Relaxed structures from a DFT study of Ta on Si's site in Si2ON2 (Cmc21)

They can include metastable forms and reference structures, such as a clean host or a free molecule. Learned potentials proposed many of the starting structures, and made any amorphous part.

A periodic cell (N64O32Si63Ta, charge -4, atomic moments summing to 0.6 μB), relaxed in r2SCAN:
160
Lattice="-8.8846 0 9.712 8.8846 0 9.712 -8.8846 11.0019 0" pbc="T T T"
N -6.35 7.549 0.749
Si -9.745 10.862 1.976
Si -2.877 1.939 2.378
Si -6.018 7.427 2.426
Si -7.262 10.171 2.435
Si -1.643 4.717 2.451
O -4.444 7.1 2.649
O -8.821 9.804 2.861
N -1.848 0.792 3.109
N -2.606 3.481 3.148
N 2.139 0.63 3.225
N -6.914 6.17 3.203
N -6.35 8.904 3.214
Si -1.546 0.802 4.783
Si 1.627 0.815 4.841
Si -2.88 3.57 4.84
Si -1.57 6.339 4.846
Si -6.013 3.546 4.898
Si -7.301 6.316 4.877
Si -6.004 9.065 4.872
O 0.039 1.108 5.059
O -4.444 3.895 5.144
O -8.87 6.649 5.112
O -4.431 9.392 5.13
N -6.37 2.044 5.632
N -2.468 2.061 5.574
N 2.487 2.079 5.634
N -6.938 4.805 5.63
N -1.96 4.826 5.593
N -6.378 7.558 5.633
N -2.492 7.582 5.612
N -10.849 10.332 5.583
N -6.908 10.313 5.638
Si -2.878 1.916 7.249
Si -10.468 10.185 7.24
Si 2.838 1.935 7.292
Si -7.287 4.653 7.32
Si -1.575 4.683 7.26
Si 1.57 4.685 7.274
Si -11.757 7.445 7.272
Si -6.017 7.414 7.308
Si -2.869 7.443 7.293
Si -7.306 10.167 7.296
Si -1.602 10.18 7.274
Si -6.063 1.865 7.356
O -4.441 1.584 7.501
O 4.416 1.662 7.513
O -8.88 4.361 7.521
O -0.004 4.368 7.514
O -4.441 7.085 7.52
O -8.888 9.861 7.513
N -7.059 0.71 8.049
N -1.937 0.69 8.024
N -6.332 3.436 8.045
N -2.46 3.417 8.012
N -10.825 6.202 8.041
N -1.939 6.188 8.028
N 1.966 6.17 8.049
N -2.53 8.944 8.037
N -11.376 8.952 8.034
N 1.949 0.674 8.062
N 2.449 3.427 8.063
N -6.941 6.181 8.053
N -6.386 8.928 8.059
Si 7.411 0.933 9.583
Si -1.577 0.844 9.695
Si 1.584 0.816 9.737
Si -5.87 3.587 9.72
Si -2.817 3.623 9.687
Si 2.851 3.584 9.723
Si -10.446 6.341 9.713
Si -7.284 6.296 9.749
Si 1.59 6.336 9.716
Si -1.559 6.362 9.708
Si -14.936 9.114 9.712
Si -11.763 9.102 9.698
Si -5.987 9.062 9.739
O -4.333 4.146 9.838
Si -2.829 9.112 9.758
O 4.415 3.974 9.917
O 0.021 6.692 9.927
O -13.332 9.398 9.941
O 0.004 1.15 9.958
O -8.872 6.639 9.959
O -4.427 9.428 9.957
Ta -7.915 1.205 10.177
N -1.855 10.364 10.343
N 6.286 2.083 10.403
N -6.897 4.794 10.433
N -1.834 4.82 10.444
N -5.915 2.087 10.476
N -2.49 2.098 10.46
N 2.505 2.068 10.49
N -10.848 4.842 10.472
N 1.923 4.814 10.487
N -11.365 7.599 10.461
N -6.382 7.566 10.47
N -2.5 7.567 10.452
N -15.869 10.261 10.493
N -10.828 10.341 10.463
N -6.926 10.312 10.486
O -8.296 2.796 11.177
Si -7.555 4.21 11.945
Si -5.838 1.902 12.144
Si -1.534 4.719 12.134
Si -11.772 7.465 12.127
Si -10.419 10.186 12.132
Si 2.878 1.897 12.17
Si -2.788 1.95 12.153
Si 1.594 4.664 12.167
Si -6.017 7.3 12.155
Si -2.9 7.484 12.157
Si -7.269 10.122 12.167
O -4.446 6.932 12.291
O 4.446 1.565 12.406
O 0.027 4.34 12.424
O -8.859 9.792 12.364
O -4.297 1.58 12.588
O -8.997 4.572 12.635
N -1.82 0.715 12.868
N 1.943 0.654 12.914
N -6.383 3.361 12.916
N 2.517 3.417 12.919
N -2.461 3.476 12.877
N -6.963 6.092 12.851
N -10.902 6.232 12.906
N -1.908 6.211 12.877
N -6.338 8.883 12.901
N -2.663 8.931 12.882
N -11.402 8.976 12.88
Si -6.029 3.584 14.549
Si -2.871 3.613 14.541
Si -7.317 6.285 14.479
Si -1.57 6.371 14.549
Si -2.902 9.082 14.486
Si -1.545 0.844 14.567
Si 1.587 0.8 14.608
Si -6.012 9.046 14.593
Si -11.746 9.088 14.564
O 0.016 1.176 14.837
O -4.445 3.916 14.804
O -8.888 6.645 14.819
O -4.464 9.39 14.943
N -2.506 2.093 15.276
N -6.948 4.805 15.327
N -1.94 4.845 15.309
N -6.402 7.525 15.315
N -2.478 7.588 15.337
N -10.82 10.328 15.288
N -6.978 10.28 15.328
Si -2.896 1.952 16.948
Si -1.566 4.696 16.982
Si -6.029 7.435 16.984
Si -7.347 10.222 17.044
O -4.445 7.116 17.244
O -8.926 9.813 17.21
N -2.027 0.691 17.644
N -2.516 3.464 17.72
N -6.415 8.929 17.75
Si -2.892 3.6 19.403

A periodic cell (N32O16Si31Ta, atomic moments summing to 0.7 μB), relaxed in r2SCAN:
80
Lattice="8.8846 -5.5009 0 -8.8846 -5.5009 0 0 -5.5009 -9.712" pbc="T T T"
O 4.504 -12.454 -9.665
Si -1.597 -10.194 -9.699
Si 1.557 -10.23 -9.71
Si 7.049 -10.125 -9.668
O -4.573 -12.49 -9.523
O -0.016 -9.906 -9.444
O -0.358 -15.075 -9.291
N 1.954 -11.727 -8.955
N 2.507 -9 -8.968
N 1.794 -6.296 -8.986
N -2.015 -11.697 -8.949
N 6.906 -11.666 -8.929
N -6.101 -8.864 -8.886
N -2.518 -8.931 -8.945
N 6.072 -8.924 -8.946
Si 1.564 -11.89 -7.286
Si -1.577 -11.849 -7.288
Si -2.829 -9.08 -7.253
Si 2.814 -9.114 -7.279
Si -1.594 -6.297 -7.265
Si 1.545 -6.349 -7.306
Si -5.915 -9.113 -7.228
Si 5.906 -9.06 -7.241
O -0.013 -12.243 -7.088
O -0.033 -6.614 -6.981
O -4.366 -9.458 -6.883
O 4.365 -9.423 -6.9
N -2.537 -13.051 -6.521
N 2.516 -13.107 -6.525
N -6.897 -10.361 -6.544
N 1.88 -10.361 -6.547
N -1.863 -10.313 -6.532
N 6.888 -10.29 -6.53
N -2.507 -7.554 -6.518
N 2.457 -7.596 -6.543
Si 1.572 -10.216 -4.864
Si -6.029 -7.485 -4.861
Si 2.88 -7.455 -4.887
Si -1.583 -4.671 -4.867
Si 1.573 -4.739 -4.875
Si -1.543 -10.158 -4.846
Si -2.89 -7.42 -4.849
Si 6.024 -7.396 -4.841
O 0.002 -4.408 -4.654
O 0.022 -9.828 -4.555
O -4.466 -7.138 -4.578
O 4.443 -7.09 -4.607
N 1.883 -11.77 -4.171
N 2.563 -8.985 -4.161
N -1.93 -11.66 -4.082
N -6.403 -9.001 -4.117
N -2.489 -8.925 -4.098
N 6.448 -8.898 -4.102
N 1.929 -6.251 -4.098
N -1.992 -6.164 -4.094
Si 2.964 -9.121 -2.505
Si -7.264 -6.389 -2.486
Si -2.929 -9.07 -2.441
Si 1.52 -6.424 -2.432
Si -1.623 -6.346 -2.423
Si 7.337 -6.274 -2.406
Si 2.821 -3.67 -2.445
Si -2.77 -3.543 -2.433
O -4.486 -9.451 -2.219
O 4.536 -9.25 -2.203
O -0.058 -6.729 -2.205
O 0.035 -11.962 -2.134
N 2.228 -10.47 -1.838
N -6.484 -7.69 -1.695
N -2.588 -7.56 -1.667
N 6.535 -7.579 -1.651
N 1.922 -4.923 -1.673
N -1.935 -4.829 -1.665
N -2.038 -10.304 -1.646
N 2.389 -7.708 -1.631
Ta 1.408 -9.968 -0.082
Si -3.014 -7.387 0.001
Si 2.953 -7.388 -0.011
Si 2.77 -1.97 -0.028
Si -2.827 -1.917 -0.015

A periodic cell (N32O16Si31Ta, atomic moments summing to 0.7 μB), relaxed in r2SCAN:
80
Lattice="8.8846 -5.5009 0 -8.8846 -5.5009 0 0 -5.5009 -9.712" pbc="T T T"
Si -3.031 -12.865 -9.703
Si -1.593 -10.177 -9.691
Si 1.564 -10.246 -9.706
Si 7.058 -10.088 -9.658
O -4.597 -12.496 -9.523
O -0.008 -9.92 -9.434
O -0.33 -15.056 -9.334
N 1.971 -11.737 -8.951
N 2.51 -9.013 -8.965
N 1.761 -6.311 -8.984
N -2.039 -11.669 -8.939
N 6.9 -11.63 -8.913
N -6.128 -8.875 -8.887
N -2.494 -8.903 -8.935
N 6.091 -8.889 -8.926
Si 1.566 -11.893 -7.288
Si -1.582 -11.822 -7.284
Si 2.823 -9.121 -7.278
Si 1.535 -6.359 -7.3
Si -1.6 -6.278 -7.253
Si -5.926 -9.122 -7.23
Si -2.831 -9.06 -7.25
Si 5.916 -9.034 -7.226
O -0.017 -12.22 -7.098
O -0.041 -6.612 -6.961
O -4.369 -9.447 -6.898
O 4.377 -9.414 -6.895
N 2.5 -13.118 -6.521
N -2.531 -13.025 -6.508
N -6.893 -10.373 -6.54
N 1.896 -10.37 -6.542
N -1.865 -10.289 -6.519
N 6.899 -10.267 -6.521
N 2.457 -7.606 -6.54
N -2.522 -7.532 -6.511
Si 1.579 -10.214 -4.863
Si -6.044 -7.495 -4.859
Si 2.897 -7.465 -4.886
Si 1.58 -4.76 -4.873
Si -1.574 -4.658 -4.861
Si -1.534 -10.126 -4.837
Si -2.906 -7.401 -4.843
Si 6.047 -7.371 -4.826
O 0.034 -9.793 -4.565
O -4.486 -7.136 -4.573
O 4.459 -7.083 -4.607
O 0.013 -4.435 -4.635
N 1.861 -11.777 -4.169
N 2.589 -9.001 -4.153
N -1.899 -11.634 -4.065
N -6.409 -9.013 -4.116
N -2.493 -8.902 -4.086
N 6.496 -8.865 -4.094
N 1.94 -6.27 -4.092
N -2.02 -6.139 -4.087
Si 3.022 -9.121 -2.502
Si -7.218 -6.366 -2.477
Si -2.949 -9.045 -2.43
Si 1.507 -6.448 -2.431
Si -1.638 -6.329 -2.42
Si 7.376 -6.209 -2.385
Si 2.798 -3.682 -2.443
Si -2.706 -3.491 -2.424
O -4.506 -9.425 -2.215
O 4.595 -9.083 -2.205
O -0.075 -6.73 -2.222
O 0.089 -11.729 -2.073
N -6.456 -5.025 -1.81
N -6.545 -7.719 -1.684
N -2.611 -7.532 -1.66
N 1.921 -4.95 -1.67
N -1.928 -4.811 -1.657
N -2.077 -10.276 -1.626
N 2.351 -7.75 -1.623
N 6.658 -7.555 -1.625
Ta 1.427 -9.995 -0.143
Si 2.955 -7.408 -0.015
O 4.513 -6.978 -0.003
Si 2.746 -1.98 -0.023
Si -2.799 -1.894 -0.015

A periodic cell (N32O16Si31Ta, charge -4, atomic moments summing to 0.5 μB), relaxed in r2SCAN:
80
Lattice="8.8846 -5.5009 0 -8.8846 -5.5009 0 0 -5.5009 -9.712" pbc="T T T"
Si -2.897 -12.97 -9.703
Si 2.857 -12.987 -9.697
Si -1.593 -10.192 -9.71
Si 1.599 -10.141 -9.707
Si -1.309 -15.608 -9.63
O 4.427 -12.612 -9.58
O -4.458 -12.653 -9.476
Ta -7.469 -10.484 -9.486
O -0.006 -9.896 -9.505
N -1.954 -11.7 -8.959
N 1.976 -11.675 -8.962
N 6.867 -11.697 -9
N -2.507 -8.949 -8.969
N 2.436 -8.842 -8.984
N -2.461 -14.43 -8.942
N -6.256 -8.941 -8.861
N -0.178 -4.973 -8.283
Si -1.249 -6.134 -7.418
Si -1.553 -11.84 -7.295
Si 1.619 -11.827 -7.288
Si 6.032 -9.102 -7.295
Si -2.78 -9.005 -7.267
Si 2.869 -9.002 -7.334
Si 1.543 -6.248 -7.311
Si -5.923 -9.098 -7.225
O 0.032 -12.159 -7.064
O 4.438 -9.387 -7.102
O -4.34 -9.362 -6.932
O 0.092 -6.825 -6.657
N 1.969 -10.294 -6.564
N -2.377 -7.517 -6.566
N -2.48 -13.07 -6.523
N 2.546 -13.06 -6.527
N -1.88 -10.316 -6.545
N 6.86 -10.334 -6.456
N 2.58 -7.523 -6.536
N -6.789 -10.32 -6.399
Si -1.525 -10.175 -4.863
Si 1.626 -10.179 -4.881
Si -5.969 -7.447 -4.865
Si -2.793 -7.427 -4.924
Si 2.905 -7.418 -4.879
Si 6.054 -7.426 -4.851
Si -1.567 -4.698 -4.85
Si 1.609 -4.696 -4.811
O 0.05 -9.865 -4.623
O -4.387 -7.143 -4.642
O 4.484 -7.096 -4.581
O 0.019 -4.387 -4.593
N 1.958 -11.72 -4.188
N -1.906 -11.687 -4.114
N -6.371 -8.939 -4.09
N -2.435 -8.932 -4.108
N 2.55 -8.934 -4.139
N 6.43 -8.931 -4.089
N -1.945 -6.189 -4.072
N 1.986 -6.205 -4.055
Si -7.252 -6.366 -2.487
Si -2.823 -9.137 -2.422
Si 2.858 -9.121 -2.443
Si -1.587 -6.359 -2.412
Si 1.588 -6.357 -2.397
Si 7.332 -6.321 -2.411
Si -2.848 -3.578 -2.428
Si 2.91 -3.597 -2.43
O 0.032 -12.193 -2.275
O -4.412 -9.462 -2.261
O 4.463 -9.343 -2.218
O -0.001 -6.604 -2.183
N 2.052 -10.412 -1.832
N -6.322 -7.607 -1.755
N -2.504 -7.601 -1.673
N 2.466 -7.619 -1.66
N 6.445 -7.607 -1.679
N -1.974 -4.85 -1.664
N 1.978 -4.838 -1.664
N -2.031 -10.401 -1.65
O -0.023 -9.367 -0.684
Si -6.134 -7.173 -0.032
Si -2.872 -1.91 -0.013

A periodic cell (N32O16Si31Ta, charge -4, atomic moments summing to 0.6 μB), relaxed in r2SCAN:
80
Lattice="8.8846 -5.5009 0 -8.8846 -5.5009 0 0 -5.5009 -9.712" pbc="T T T"
Si -2.912 -12.903 -9.673
Si -1.527 -10.163 -9.676
Si 7.171 -10.149 -9.606
O -4.452 -12.474 -9.47
O 4.509 -12.546 -9.49
O 0.052 -9.859 -9.412
O -0.248 -15.198 -9.177
N 2.586 -14.406 -9.024
N -6.98 -11.75 -8.981
N 1.998 -11.674 -8.976
N 2.598 -8.951 -8.969
N -1.924 -11.684 -8.93
N -2.454 -8.92 -8.927
N 6.187 -8.908 -8.883
N 6.907 -11.685 -8.848
Si -6.009 -9.077 -7.395
Si 1.593 -6.302 -7.353
Si -1.535 -11.808 -7.256
Si 1.642 -11.818 -7.302
Si -2.856 -9.068 -7.261
Si 2.889 -9.048 -7.278
Si 6.003 -9.037 -7.201
Si -1.549 -6.31 -7.224
O 0.048 -12.089 -7.059
O -4.425 -9.379 -7.023
O 0.02 -6.609 -6.955
O 4.446 -9.329 -6.882
N -6.9 -10.312 -6.567
N -2.415 -13.05 -6.465
N 2.518 -13.083 -6.549
N -1.956 -10.318 -6.5
N 2.044 -10.336 -6.532
N 6.903 -10.312 -6.465
N -2.447 -7.58 -6.468
N 2.504 -7.548 -6.522
O 0.09 -9.733 -4.888
Si -6.025 -7.436 -4.866
Si 2.935 -7.437 -4.852
Si 1.609 -4.698 -4.909
Si 1.658 -10.179 -4.83
Si -1.468 -10.146 -4.833
Si -2.838 -7.449 -4.801
Si 6.124 -7.354 -4.774
Si -1.562 -4.665 -4.812
O -4.423 -7.18 -4.614
O 4.519 -7.062 -4.627
O 0.027 -4.433 -4.648
N 1.975 -11.698 -4.113
N -1.815 -11.627 -4.056
N -6.399 -8.956 -4.144
N 2.599 -8.937 -4.093
N 6.489 -8.884 -4.055
N 1.993 -6.186 -4.122
N -2.379 -8.919 -4.033
N -1.97 -6.165 -4.047
Si 2.883 -3.628 -2.477
O 0.095 -1.887 -2.503
O -4.434 -9.497 -2.376
Si -2.851 -9.157 -2.376
Si -7.385 -6.445 -2.367
Si -1.552 -6.355 -2.383
Si 1.627 -6.339 -2.443
Si 7.737 -6.227 -2.375
Si -2.726 -3.49 -2.365
Si 2.932 -9.143 -2.343
N 0.106 -10.45 -2.243
O 4.586 -9.283 -2.173
O 0.035 -6.686 -2.222
N -6.249 -7.676 -1.711
N 2.67 -7.448 -1.732
N 1.918 -4.816 -1.693
N -2.497 -7.595 -1.63
N 6.595 -7.527 -1.615
N -1.877 -4.831 -1.634
N -2.207 -10.427 -1.49
Ta 1.287 -10.187 -0.735
Si 2.858 -1.875 -0.052
Si 2.936 -7.433 -0.031
Si 1.637 -4.664 -0.005
Si -2.81 -1.888 -0.01

A periodic cell (N32O16Si31Ta, charge +1), relaxed in HSE06:
80
Lattice="8.8846 -5.5009 0 -8.8846 -5.5009 0 0 -5.5009 -9.712" pbc="T T T"
Si -1.569 -10.19 -9.702
Si 7.107 -10.141 -9.694
O 4.508 -12.501 -9.552
O -4.504 -12.501 -9.515
O 0.005 -9.871 -9.451
O -0.242 -15.139 -9.415
N 1.958 -11.699 -8.96
N 2.526 -8.977 -8.968
N 2.685 -14.351 -8.893
N -1.967 -11.694 -8.949
N 6.949 -11.675 -8.945
N -2.491 -8.936 -8.946
N 6.175 -8.926 -8.948
N 1.893 -6.271 -8.94
Si 1.572 -11.855 -7.287
Si -1.56 -11.846 -7.282
Si -2.815 -9.085 -7.262
Si 2.855 -9.105 -7.279
Si -1.58 -6.309 -7.27
Si -5.918 -9.071 -7.21
Si 5.953 -9.067 -7.249
Si 1.565 -6.354 -7.241
O 0.008 -12.22 -7.071
O -4.374 -9.439 -6.952
O -0.007 -6.624 -7.011
O 4.404 -9.422 -6.94
N -6.914 -10.322 -6.553
N -2.511 -13.061 -6.521
N 2.534 -13.068 -6.524
N -1.875 -10.322 -6.526
N 1.903 -10.332 -6.548
N 6.92 -10.303 -6.533
N -2.483 -7.565 -6.522
N 2.501 -7.585 -6.536
Si 1.573 -10.182 -4.871
Si -5.995 -7.44 -4.859
Si -2.862 -7.42 -4.851
Si 2.899 -7.423 -4.874
Si -1.571 -4.671 -4.862
Si 1.572 -4.689 -4.868
Si -1.544 -10.166 -4.845
Si 6.032 -7.412 -4.845
O 0.022 -9.833 -4.565
O -4.435 -7.109 -4.59
O 4.458 -7.086 -4.598
O 0.007 -4.365 -4.641
N 1.922 -11.72 -4.154
N -1.923 -11.675 -4.092
N -6.39 -8.952 -4.117
N -2.484 -8.929 -4.101
N 2.544 -8.946 -4.15
N 6.419 -8.92 -4.098
N -1.95 -6.173 -4.097
N 1.949 -6.203 -4.112
Si 2.954 -9.067 -2.506
Si -7.315 -6.391 -2.503
Si -2.9 -9.069 -2.442
Si 1.554 -6.367 -2.442
Si -1.578 -6.345 -2.427
Si 7.307 -6.309 -2.418
Si -2.809 -3.581 -2.429
Si 2.851 -3.621 -2.448
O -4.465 -9.404 -2.199
O 4.496 -9.38 -2.185
O -0.009 -6.705 -2.196
O 0.007 -12.057 -2.137
N 2.024 -10.357 -1.832
N -2.023 -10.326 -1.661
N -6.437 -7.619 -1.691
N -2.524 -7.571 -1.666
N 2.471 -7.628 -1.658
N 6.457 -7.59 -1.663
N 1.94 -4.865 -1.68
N -1.921 -4.835 -1.664
Si -2.936 -7.394 -0.002
Si 2.954 -7.353 -0.017
Si 1.568 -4.7 -0.007
Ta -7.373 -4.585 -0.031
Si 2.858 -1.983 -0.028
Si -2.821 -1.929 -0.004

A periodic cell (N32O16Si31Ta, net moment 1 μB), relaxed in HSE06:
80
Lattice="8.8846 -5.5009 0 -8.8846 -5.5009 0 0 -5.5009 -9.712" pbc="T T T"
Ta 1.436 -15.525 -9.651
Si -1.564 -10.193 -9.707
Si 1.587 -10.208 -9.706
O -0.326 -14.909 -9.558
O -4.491 -12.493 -9.549
O 4.539 -12.439 -9.548
O 0.012 -9.885 -9.454
N -1.964 -11.702 -8.957
N 1.975 -11.707 -8.95
N 7.008 -11.66 -8.967
N 2.552 -8.991 -8.961
N 6.112 -8.946 -8.957
N -2.483 -8.928 -8.95
N -6.106 -8.837 -8.869
N 1.911 -6.31 -8.933
Si -1.554 -11.853 -7.292
Si 1.583 -11.863 -7.28
Si -2.804 -9.079 -7.263
Si 2.848 -9.107 -7.268
Si 5.935 -9.073 -7.258
Si 1.581 -6.359 -7.271
Si -1.554 -6.297 -7.281
Si -5.891 -9.063 -7.206
O 0.012 -12.23 -7.076
O 0.004 -6.608 -6.973
O -4.348 -9.429 -6.894
O 4.397 -9.426 -6.903
N -6.895 -10.323 -6.557
N -2.514 -13.066 -6.533
N 2.537 -13.068 -6.503
N -1.859 -10.323 -6.54
N 1.902 -10.34 -6.534
N 6.918 -10.299 -6.541
N -2.471 -7.552 -6.535
N 2.488 -7.596 -6.518
Si -1.542 -10.177 -4.855
Si 1.579 -10.193 -4.85
Si -2.86 -7.42 -4.863
Si 2.886 -7.441 -4.86
Si 6.02 -7.423 -4.856
Si -1.571 -4.672 -4.868
Si 1.578 -4.696 -4.877
Si -6.002 -7.44 -4.841
O 0.008 -4.37 -4.655
O 0.018 -9.849 -4.566
O -4.431 -7.118 -4.59
O 4.452 -7.097 -4.608
N -1.939 -11.683 -4.109
N 1.922 -11.727 -4.135
N -6.396 -8.957 -4.113
N 2.533 -8.951 -4.125
N -2.481 -8.933 -4.119
N 6.409 -8.93 -4.101
N -1.947 -6.177 -4.102
N 1.953 -6.202 -4.105
Si -2.903 -9.079 -2.46
Si 2.9 -9.103 -2.455
Si -7.326 -6.373 -2.466
Si -1.568 -6.352 -2.429
Si 1.576 -6.369 -2.43
Si 7.296 -6.329 -2.433
Si -2.842 -3.596 -2.429
Si 2.84 -3.612 -2.441
O -0.017 -12.122 -2.178
O -4.47 -9.395 -2.221
O 4.47 -9.407 -2.188
O 0.003 -6.693 -2.203
N 1.957 -10.363 -1.809
N -2.056 -10.353 -1.682
N -6.442 -7.623 -1.682
N -2.508 -7.588 -1.676
N 2.507 -7.607 -1.654
N 6.438 -7.604 -1.672
N 1.945 -4.864 -1.67
N -1.929 -4.842 -1.668
Si -2.939 -7.405 -0.013
Si 2.989 -7.368 -0.001
Si 7.11 -4.608 -0.01
Si 2.856 -1.97 -0.019
Si -2.805 -1.91 -0.008

A periodic cell (N32O16Si31Ta, charge -1, net moment 2 μB), relaxed in HSE06:
80
Lattice="8.8846 -5.5009 0 -8.8846 -5.5009 0 0 -5.5009 -9.712" pbc="T T T"
Si -1.552 -10.177 -9.702
Si 1.606 -10.24 -9.707
Si 7.082 -10.051 -9.691
Ta 1.314 -15.547 -9.613
O -4.545 -12.46 -9.553
O 4.543 -12.432 -9.576
O -0.416 -14.787 -9.437
O 0.029 -9.908 -9.439
N -2.001 -11.678 -8.956
N 1.973 -11.741 -8.959
N 6.998 -11.62 -8.956
N 2.597 -9.048 -8.97
N -2.454 -8.897 -8.951
N 6.02 -8.922 -8.951
N 1.784 -6.438 -8.975
N -6.102 -8.858 -8.908
Si 1.581 -11.893 -7.292
Si -1.566 -11.832 -7.296
Si -5.912 -9.104 -7.262
Si -2.809 -9.053 -7.269
Si 2.838 -9.121 -7.267
Si 1.564 -6.354 -7.319
Si -1.551 -6.267 -7.274
Si 5.908 -9.048 -7.247
O -0.005 -12.215 -7.092
O -4.347 -9.41 -6.921
O 4.386 -9.417 -6.854
O -0.009 -6.583 -6.917
N 2.504 -13.115 -6.514
N -2.524 -13.04 -6.529
N -6.823 -10.382 -6.528
N 1.91 -10.373 -6.538
N -1.862 -10.299 -6.54
N 6.906 -10.27 -6.538
N 2.453 -7.619 -6.523
N -2.477 -7.527 -6.537
Si -1.533 -10.153 -4.857
Si -6.02 -7.478 -4.856
Si 2.878 -7.474 -4.871
Si -2.868 -7.401 -4.866
Si -1.553 -4.655 -4.873
Si 1.609 -4.742 -4.883
Si 1.596 -10.221 -4.849
Si 6.025 -7.397 -4.848
O 0.032 -4.396 -4.678
O 0.033 -9.848 -4.579
O -4.446 -7.133 -4.611
O 4.448 -7.11 -4.616
N 1.914 -11.761 -4.144
N -1.945 -11.648 -4.096
N -6.384 -8.995 -4.117
N 2.556 -8.988 -4.122
N -2.461 -8.904 -4.112
N 6.467 -8.891 -4.098
N 1.949 -6.243 -4.099
N -1.968 -6.149 -4.097
Si -2.903 -9.06 -2.456
Si 2.939 -9.14 -2.44
Si -7.265 -6.361 -2.448
Si 1.576 -6.408 -2.43
Si -1.575 -6.339 -2.426
Si 7.333 -6.281 -2.421
Si -2.786 -3.554 -2.428
Si 2.84 -3.648 -2.449
O 0.019 -12.048 -2.183
O -4.462 -9.422 -2.238
O 4.535 -9.337 -2.206
O -0.01 -6.715 -2.211
N 2.131 -10.434 -1.772
N -2.037 -10.31 -1.664
N -6.451 -7.678 -1.695
N -2.544 -7.555 -1.672
N 2.516 -7.628 -1.671
N 6.496 -7.569 -1.662
N 1.945 -4.899 -1.675
N -1.893 -4.817 -1.668
Si -2.996 -7.376 -0.007
Si 2.991 -7.406 -0.017
Si 2.812 -2 -0.026
Si -2.794 -1.879 -0.009

A periodic cell (N32O16Si31Ta, charge -2, net moment 1 μB), relaxed in HSE06:
80
Lattice="8.8846 -5.5009 0 -8.8846 -5.5009 0 0 -5.5009 -9.712" pbc="T T T"
Si -2.851 -13.017 -9.703
Si 2.921 -12.906 -9.696
Si -1.592 -10.229 -9.699
Si 1.579 -10.179 -9.705
Si 7.527 -10.203 -9.653
Si -2.842 -7.446 -9.699
Si 2.85 -7.387 -9.698
O 4.483 -12.542 -9.556
O -4.428 -12.662 -9.476
O -0.012 -9.899 -9.484
N -6.967 -11.702 -8.979
N 2.499 -8.944 -8.966
N 2.623 -14.347 -8.863
N -1.96 -11.732 -8.943
N 1.987 -11.669 -8.946
N 6.918 -11.747 -8.912
N -2.52 -8.986 -8.943
N 6.366 -9.023 -8.949
Si 1.574 -6.302 -7.353
Si -1.547 -11.889 -7.288
Si 1.607 -11.853 -7.281
Si -2.839 -9.123 -7.258
Si 2.862 -9.073 -7.296
Si 6.01 -9.138 -7.296
Si -1.546 -6.364 -7.281
Si -5.959 -9.092 -7.245
O 0.032 -12.191 -7.053
O 4.43 -9.405 -7.012
O 0.019 -6.652 -6.966
O -4.395 -9.436 -6.932
N -2.458 -13.133 -6.522
N 2.532 -13.078 -6.503
N -1.91 -10.377 -6.522
N 6.905 -10.377 -6.502
N -6.889 -10.337 -6.505
N 1.948 -10.33 -6.538
N -2.445 -7.628 -6.499
N 2.494 -7.565 -6.55
Si 1.599 -10.203 -4.86
Si 6.04 -7.469 -4.859
Si 2.889 -7.431 -4.897
Si -1.57 -4.723 -4.851
Si 1.592 -4.707 -4.855
Si -1.549 -10.225 -4.844
Si -5.997 -7.459 -4.845
Si -2.846 -7.483 -4.84
O 0.022 -9.893 -4.612
O -4.419 -7.166 -4.597
O 4.469 -7.129 -4.643
O 0.008 -4.409 -4.623
N 2.53 -8.938 -4.152
N -1.939 -11.728 -4.096
N 1.959 -11.727 -4.141
N -6.392 -8.958 -4.084
N -2.466 -8.986 -4.083
N 6.408 -8.973 -4.087
N -1.96 -6.219 -4.087
N 1.995 -6.201 -4.09
Si 2.866 -9.108 -2.474
Si -7.31 -6.373 -2.458
Si -2.839 -9.155 -2.399
Si -1.585 -6.379 -2.417
Si 7.329 -6.374 -2.413
Si 1.591 -6.35 -2.426
Si -2.864 -3.619 -2.417
Si 2.889 -3.597 -2.414
O 0.01 -12.28 -2.283
O 0.007 -6.595 -2.272
O -4.429 -9.456 -2.207
O 4.441 -9.419 -2.212
N 1.891 -10.339 -1.866
N -1.942 -10.398 -1.651
N -6.363 -7.588 -1.681
N -2.523 -7.612 -1.686
N 2.496 -7.607 -1.664
N 6.426 -7.635 -1.658
N -1.977 -4.877 -1.654
N 1.965 -4.844 -1.662
O -0.171 -8.501 -0.406
Ta 1.077 -9.751 -0.105
